Crystal record: MgAgCl3 (P21/m)

This crystal was derived from MgAgCl3 (R-3; itself a constructed crystal) by relaxing it anew from a structure of space group P21/m.

Method
We optimised the atoms and lattice with plane-wave r2SCAN in VASP, keeping the symmetry. We then ran the hybrid PBE0 (VASP) on the result. For comparison we relaxed it with PBEsol (VASP).

Computing times, on virtual CPUs of a shared AMD EPYC server
Method | k-points | One run
r2SCAN (VASP) | 4×7×3 | not given
r2SCAN (GPAW) | 4×7×3 | 17 min on 8 CPUs
PBEsol (VASP) | 4×7×3 | not given
r2SCAN+D4 (VASP) | 4×7×3 | not given
PBE0 (VASP) | 2×4×2 | not given
One run is the wall time to compute the 10-atom cell from scratch, at fixed geometry with those k-points, plus any analysis of its bands, orbitals and charges, which differs between methods. Semilocal runs correct the energies, forces and stresses of PBE0 (VASP) for a coarse k-mesh, and a single run's time leaves them out.

PBE0 is a global hybrid on PBE. PBE0 typically makes a semiconductor's gap 0.5 eV too wide.

Structure
The crystal is monoclinic, P21/m (No. 11), with a = 7.029 Å, b = 3.718 Å, c = 8.899 Å, β = 97.6°. Its sites are Mg 2e (0.620, 1/4, 0.163); Cl 2e (0.063, 3/4, 0.684), 2e (0.480, 1/4, 0.673), 2e (0.295, 1/4, 0.007); Ag 2e (0.195, 3/4, 0.414). Mg has 6 Cl at 2.46 to 2.52 Å; Ag has 4 Cl at 2.51 to 2.68 Å.

Stability
At 0 K, PBEsol finds no imaginary vibration at the zone centre. In r2SCAN another structure, of space group R-3, lies 12 meV/atom lower.

Properties
Band gap (eV): r2SCAN gives 3.42, PBE0 gives 5.11, PBEsol gives 2.75
Formation energy (eV/atom): r2SCAN gives −1.511, PBEsol gives −1.300
Volume per atom (Å³): r2SCAN gives 23.06, PBEsol gives 22.96
Harmonic-mean electron mass (m_e): r2SCAN gives 0.409, PBEsol gives 0.371
Highest TO phonon at Γ (cm⁻¹): PBEsol gives 342

In r2SCAN the gap is direct; the valence edge is mainly Ag d and Cl p; the conduction edge is mainly Ag s and Cl s. AK13 in the program VASP disagrees on the harmonic-mean electron mass, giving 0.718 m_e. The hybrid HSE06 in the program VASP has no result, as it relaxes the crystal to another structure.